Relaxed structures: MnGa2S2Se2

One point defect at a time was put into MnGa2S2Se2: Se-on-S antisite (site 1 of 2); Se vacancy (site 1 of 2); S interstitial. The perfect cell has 35 atoms. Its lattice was held, and the atoms relaxed.

A neutral Se-on-S antisite (site 1 of 2) in MnGa2S2Se2 (P1), 35-atom cell, spin-polarized, relaxed in HSE06:
35
Lattice="2.7614 8.3788 -5.2731 8.3966 -2.925 -5.2877 -8.4716 2.7357 -5.274" pbc="T T T"
Ga 2.778 5.497 -13.207
Se 1.367 7.058 -12.024
S 4.078 4.088 -11.949
Mn -0.068 -0.163 -10.555
Ga 2.771 2.754 -10.608
Mn -0.127 5.526 -10.618
Mn 5.545 5.468 -10.559
Ga -2.892 8.423 -10.556
S 7.002 4.052 -9.203
Se 1.46 4.167 -9.15
S -4.235 9.717 -9.209
Se 4.059 1.35 -9.131
Se -1.561 1.369 -9.124
Se -1.571 7.019 -9.115
Se 4.062 6.997 -9.113
Ga -0.031 2.765 -7.885
Ga 5.604 2.757 -7.93
Ga -0.011 8.409 -7.906
Se 4.209 -1.342 -6.73
S 6.886 1.349 -6.654
Se -7.028 4.312 -6.731
Se -1.445 4.313 -6.69
Se 4.208 4.302 -6.708
S -4.338 1.361 -6.627
S 1.263 1.362 -6.611
S 1.259 7.016 -6.604
Ga -0.031 0.022 -5.276
Ga 5.584 0.033 -5.293
Mn 2.767 2.742 -5.265
Ga -0.052 5.684 -5.268
Mn -2.847 2.728 -5.248
S -1.373 1.31 -3.918
S 4.243 1.319 -3.936
Se 1.287 4.286 -3.832
Ga 2.858 0.024 -2.647

A neutral Se-on-S antisite (site 1 of 2) in MnGa2S2Se2 (P1), 35-atom cell, spin-polarized, relaxed in PBEsol:
35
Lattice="2.6816 8.1497 -5.2735 8.1509 -2.8328 -5.2699 -8.2264 2.6642 -5.2689" pbc="T T T"
Ga 2.696 5.364 -13.186
Se 1.242 6.897 -12.014
S 4.032 3.972 -11.942
Ga 2.689 2.696 -10.586
Mn -0.128 5.377 -10.606
Mn -0.064 -0.154 -10.534
Mn 5.386 5.316 -10.544
Ga -2.806 8.203 -10.544
S 6.817 4.032 -9.173
S -4.093 9.538 -9.186
Se 3.917 1.247 -9.104
Se -1.54 1.262 -9.101
Se 1.433 4.146 -9.122
Se 3.929 6.737 -9.095
Se -1.545 6.757 -9.096
Ga -0.032 2.696 -7.875
Ga 5.441 2.692 -7.916
Ga -0.01 8.189 -7.902
Se 3.998 -1.274 -6.719
S 6.762 1.299 -6.658
Se -6.91 4.216 -6.731
Se -1.489 4.218 -6.692
Se 4.002 4.209 -6.704
S -4.135 1.312 -6.631
S 1.303 1.314 -6.615
S 1.3 6.809 -6.618
Ga -0.028 0.032 -5.264
Ga 5.422 0.044 -5.281
Mn 2.692 2.661 -5.257
Ga -0.048 5.532 -5.268
Mn -2.76 2.647 -5.244
S -1.312 1.362 -3.896
S 4.142 1.373 -3.91
Se 1.231 4.092 -3.824
Ga 2.778 0.034 -2.639

A neutral Se-on-S antisite (site 1 of 2) in MnGa2S2Se2 (P1), 35-atom cell, spin-polarized, relaxed in r2SCAN:
35
Lattice="2.7384 8.3091 -5.2867 8.3221 -2.8877 -5.2832 -8.3999 2.7155 -5.283" pbc="T T T"
Ga 2.753 5.467 -13.22
S 4.059 4.064 -11.961
Se 1.331 7.011 -12.032
Mn -0.07 -0.152 -10.561
Ga 2.745 2.747 -10.615
Mn 5.497 5.428 -10.57
Mn -0.13 5.485 -10.634
Ga -2.867 8.363 -10.572
S 6.943 4.054 -9.206
Se 1.443 4.164 -9.159
S -4.196 9.665 -9.222
Se -1.555 1.349 -9.137
Se 4.019 1.333 -9.14
Se -1.559 6.949 -9.134
Se 4.027 6.929 -9.132
Ga -0.033 2.748 -7.894
Ga 5.555 2.744 -7.936
Ga -0.009 8.345 -7.922
Se 4.146 -1.318 -6.724
S 6.845 1.341 -6.662
Se -6.992 4.279 -6.737
Se -1.456 4.282 -6.694
Se 4.15 4.273 -6.708
S -4.282 1.351 -6.637
S 1.271 1.353 -6.621
S 1.268 6.956 -6.621
Ga -0.031 0.033 -5.277
Ga 5.534 0.045 -5.294
Mn -2.822 2.703 -5.257
Mn 2.744 2.718 -5.272
Ga -0.051 5.641 -5.279
S -1.358 1.329 -3.917
S 4.21 1.34 -3.932
Se 1.275 4.234 -3.846
Ga 2.835 0.03 -2.647

A neutral Se vacancy (site 1 of 2) in MnGa2S2Se2 (P1), 35-atom cell, spin-polarized, relaxed in HSE06:
34
Lattice="2.7614 8.3788 -5.2731 8.3966 -2.925 -5.2877 -8.4716 2.7357 -5.274" pbc="T T T"
Ga 2.823 6.038 -12.844
S 4.024 4.229 -11.922
Ga 2.802 8.021 -11.018
Ga 2.757 2.8 -10.662
Mn -0.032 -0.12 -10.593
Ga -2.972 8.455 -10.551
Mn 5.623 5.428 -10.544
Mn -0.418 5.207 -10.333
S 1.394 4.074 -9.261
Se 4.076 1.377 -9.217
Se 4.08 6.947 -9.205
S -4.163 9.875 -9.194
Se -1.505 1.37 -9.076
S 7.023 4.083 -9.098
Se -1.649 7.008 -9.113
Ga 0.07 8.331 -8.017
Ga 0.078 2.771 -7.865
Ga 5.542 2.777 -7.916
Se 4.278 -1.423 -6.799
Se -7.046 4.36 -6.817
S 6.823 1.273 -6.695
S -4.399 1.351 -6.646
S 1.353 1.424 -6.565
Se -1.316 4.327 -6.638
Se 4.123 4.276 -6.648
S 1.299 7.015 -6.605
Ga 5.544 -0.05 -5.292
Mn -2.814 2.683 -5.319
Ga 0.01 5.749 -5.164
Mn 2.689 2.845 -5.024
S -1.383 0.973 -4.311
S 4.247 1.275 -3.93
Se 1.415 4.644 -3.578
Ga 2.804 -0.003 -2.691

A neutral Se vacancy (site 1 of 2) in MnGa2S2Se2 (P1), 35-atom cell, spin-polarized, relaxed in PBEsol:
34
Lattice="2.6816 8.1497 -5.2735 8.1509 -2.8328 -5.2699 -8.2264 2.6642 -5.2689" pbc="T T T"
Ga 2.709 5.853 -12.821
S 3.986 4.085 -11.92
Ga 2.68 7.802 -10.996
Ga 2.683 2.715 -10.63
Mn -0.041 -0.12 -10.541
Mn 5.463 5.282 -10.537
Ga -2.892 8.233 -10.535
Mn -0.289 5.138 -10.432
Se 3.94 1.265 -9.164
S 1.381 4.05 -9.234
Se 3.931 6.689 -9.19
S -4.038 9.667 -9.157
S 6.842 4.068 -9.069
Se -1.591 6.744 -9.125
Se -1.493 1.268 -9.039
Ga 0.067 8.121 -7.996
Ga 0.051 2.727 -7.862
Ga 5.39 2.719 -7.901
Se 4.071 -1.341 -6.777
Se -6.939 4.249 -6.787
S 6.712 1.24 -6.69
Se 3.919 4.186 -6.654
S -4.211 1.315 -6.64
S 1.358 1.385 -6.571
Se -1.389 4.246 -6.642
S 1.334 6.807 -6.608
Ga 5.391 -0.021 -5.263
Mn -2.737 2.614 -5.303
Ga 0.002 5.589 -5.17
Mn 2.602 2.75 -5.058
S -1.312 1.041 -4.27
S 4.127 1.335 -3.903
Se 1.355 4.41 -3.59
Ga 2.707 0.008 -2.684

A neutral Se vacancy (site 1 of 2) in MnGa2S2Se2 (P1), 35-atom cell, spin-polarized, relaxed in r2SCAN:
34
Lattice="2.7384 8.3091 -5.2867 8.3221 -2.8877 -5.2832 -8.3999 2.7155 -5.283" pbc="T T T"
Ga 2.785 5.989 -12.851
S 4.012 4.192 -11.936
Ga 2.761 7.965 -11.026
Ga 2.734 2.783 -10.665
Mn -0.039 -0.115 -10.584
Mn 5.574 5.387 -10.553
Ga -2.95 8.391 -10.565
Mn -0.349 5.206 -10.428
S 1.385 4.076 -9.273
Se 4.035 1.357 -9.215
Se -1.609 6.931 -9.162
Se 4.038 6.879 -9.222
S -4.131 9.807 -9.2
Se -1.502 1.348 -9.078
S 6.967 4.085 -9.095
Ga 0.07 8.27 -8.026
Ga 0.064 2.77 -7.879
Ga 5.494 2.765 -7.92
Se 4.215 -1.397 -6.786
Se -7.017 4.321 -6.809
S 6.782 1.264 -6.703
Se 4.062 4.248 -6.653
S -4.35 1.348 -6.65
S 1.346 1.42 -6.581
Se -1.342 4.303 -6.641
S 1.305 6.953 -6.617
Ga 5.497 -0.035 -5.282
Mn -2.793 2.664 -5.318
Ga 0.005 5.702 -5.175
Mn 2.658 2.817 -5.046
S -1.36 1.007 -4.291
S 4.206 1.299 -3.925
Se 1.396 4.574 -3.596
Ga 2.774 0.005 -2.689

A neutral S interstitial in MnGa2S2Se2 (P1), 35-atom cell, spin-polarized, relaxed in HSE06:
36
Lattice="2.7614 8.3788 -5.2731 8.3966 -2.925 -5.2877 -8.4716 2.7357 -5.274" pbc="T T T"
Ga 2.345 5.287 -12.848
S 3.972 4.111 -11.8
Se 1.202 7.067 -11.772
Ga -2.563 8.523 -10.791
Ga 2.765 2.706 -10.462
Mn 5.52 5.511 -10.497
Mn -0.132 5.44 -10.307
S -5.268 8.889 -9.537
S -3.601 10.133 -9.492
Se -1.47 1.341 -9.183
S 7.043 4.069 -9.25
Se 4.157 1.332 -9.07
S 1.446 4.014 -9.109
Se -1.662 7.085 -9.099
Se 4.092 7.074 -9.044
Ga 0.011 2.725 -7.888
Ga 5.719 2.776 -7.908
Ga -0.076 8.445 -7.911
S -4.056 1.431 -6.896
Se -1.411 4.348 -6.799
Se -6.952 4.375 -6.752
Se 4.346 4.37 -6.759
Se 4.199 -1.314 -6.669
S 1.226 7.025 -6.712
S 6.966 1.38 -6.574
S 1.281 1.377 -6.549
Ga 5.624 0.046 -5.28
Mn -2.778 2.796 -5.314
Mn 2.794 2.904 -5.251
Ga -0.034 5.691 -5.316
Ga -0.032 0.07 -5.19
S 4.294 1.416 -3.995
S -1.417 1.363 -3.889
Se 0.997 4.114 -3.788
Ga 2.956 0.123 -2.682
Mn 0.04 0.015 -0.122

A neutral S interstitial in MnGa2S2Se2 (P1), 35-atom cell, spin-polarized, relaxed in PBEsol:
36
Lattice="2.6816 8.1497 -5.2735 8.1509 -2.8328 -5.2699 -8.2264 2.6642 -5.2689" pbc="T T T"
Ga 2.254 5.12 -12.792
S 3.937 3.983 -11.789
Se 1.096 6.936 -11.794
Ga -2.491 8.304 -10.767
Mn 5.369 5.352 -10.481
Ga 2.675 2.642 -10.438
Mn -0.114 5.309 -10.346
S -5.141 8.595 -9.526
S -3.504 9.932 -9.452
Se -1.434 1.247 -9.153
S 6.88 4.055 -9.212
S 1.418 4.018 -9.096
Se -1.647 6.814 -9.088
Se 4.021 1.233 -9.042
Se 3.954 6.814 -9.04
Ga 0.007 2.694 -7.878
Ga 5.566 2.716 -7.903
Ga -0.073 8.203 -7.912
S -3.878 1.393 -6.891
Se -1.461 4.268 -6.78
Se 4.144 4.274 -6.766
Se 3.995 -1.257 -6.661
Se -6.848 4.271 -6.74
S 1.278 6.821 -6.72
S 6.838 1.329 -6.579
S 1.327 1.363 -6.56
Ga 5.461 0.051 -5.265
Mn -2.709 2.709 -5.311
Ga -0.012 5.538 -5.309
Ga -0.015 0.095 -5.195
Mn 2.723 2.836 -5.247
S 4.185 1.463 -3.973
S -1.371 1.403 -3.878
Se 0.946 3.906 -3.781
Ga 2.859 0.136 -2.675
Mn 0.057 -0.02 -0.079

A neutral S interstitial in MnGa2S2Se2 (P1), 35-atom cell, spin-polarized, relaxed in r2SCAN:
36
Lattice="2.7384 8.3091 -5.2867 8.3221 -2.8877 -5.2832 -8.3999 2.7155 -5.283" pbc="T T T"
Ga 2.316 5.241 -12.853
S 3.958 4.08 -11.813
Se 1.169 7.022 -11.79
Ga -2.545 8.468 -10.799
Ga 2.738 2.697 -10.467
Mn 5.474 5.467 -10.512
Mn -0.131 5.404 -10.33
S -5.228 8.817 -9.539
S -3.568 10.086 -9.489
S 6.995 4.075 -9.252
Se -1.457 1.323 -9.194
Se 4.127 1.324 -9.079
S 1.434 4.02 -9.117
Se -1.658 7.014 -9.116
Se 4.055 7.004 -9.069
Ga 0.009 2.718 -7.899
Ga 5.68 2.77 -7.914
Ga -0.075 8.374 -7.927
S -4.012 1.427 -6.902
Se -6.922 4.341 -6.753
Se -1.428 4.318 -6.8
Se 4.29 4.342 -6.764
Se 4.141 -1.292 -6.661
S 1.237 6.962 -6.733
S 1.289 1.37 -6.568
S 6.925 1.373 -6.579
Ga 5.576 0.057 -5.278
Mn -2.76 2.769 -5.322
Mn 2.771 2.878 -5.27
Ga -0.032 5.646 -5.33
Ga -0.031 0.081 -5.199
S 4.255 1.436 -3.994
S -1.408 1.376 -3.893
Se 0.984 4.054 -3.808
Ga 2.925 0.132 -2.684
Mn 0.045 -0.001 -0.111
